Relaxed structures: InSb

Films of InSb with (110) faces were cut to different thicknesses. Each has the bulk's composition, and bare surfaces. The in-plane lattice was held at the bulk's, and all atoms relaxed.

The (110) surface of InSb (F-43m), 6.9 Å film, relaxed in vdW-DF-C09 (SIESTA):
6
Lattice="6.5626 0 0 0 4.6404 0 0 0 17.6116" pbc="T T F"
Sb 4.994 0 6.187
In 3.525 2.32 6.929
In 6.203 0 8.806
Sb 1.37 2.32 8.806
In 3.525 2.32 10.682
Sb 4.994 0 11.425

The (110) surface of InSb (F-43m), 9.2 Å film, relaxed in vdW-DF-C09 (SIESTA):
8
Lattice="6.5626 0 0 0 4.6404 0 0 0 19.9174" pbc="T T F"
Sb 4.966 0 6.129
In 3.608 2.32 7.069
In 6.371 0 8.616
Sb 1.461 2.32 8.918
Sb 4.742 0 10.999
In 3.09 2.32 11.302
In 0.327 0 12.848
Sb 1.685 2.32 13.789

The (110) surface of InSb (F-43m), 11.5 Å film, relaxed in vdW-DF-C09 (SIESTA):
10
Lattice="6.5626 0 0 0 4.6404 0 0 0 22.2232" pbc="T T F"
Sb 5.045 0 6.167
In 3.644 2.32 7.01
In 6.372 0 8.705
Sb 1.469 2.32 8.812
Sb 4.811 0 11.112
In 3.146 2.32 11.112
Sb 1.469 2.32 13.411
In 6.372 0 13.518
In 3.644 2.32 15.213
Sb 5.045 0 16.056

The (110) surface of InSb (F-43m), 13.8 Å film, relaxed in vdW-DF-C09 (SIESTA):
12
Lattice="6.5626 0 0 0 4.6404 0 0 0 24.529" pbc="T T F"
Sb 5.034 0 6.13
In 3.659 2.32 7.033
In 6.418 0 8.631
Sb 1.503 2.32 8.869
Sb 4.822 0 11.017
In 3.174 2.32 11.194
In 6.455 0 13.335
Sb 1.54 2.32 13.512
Sb 4.784 0 15.66
In 3.137 2.32 15.898
In 0.378 0 17.496
Sb 1.753 2.32 18.399
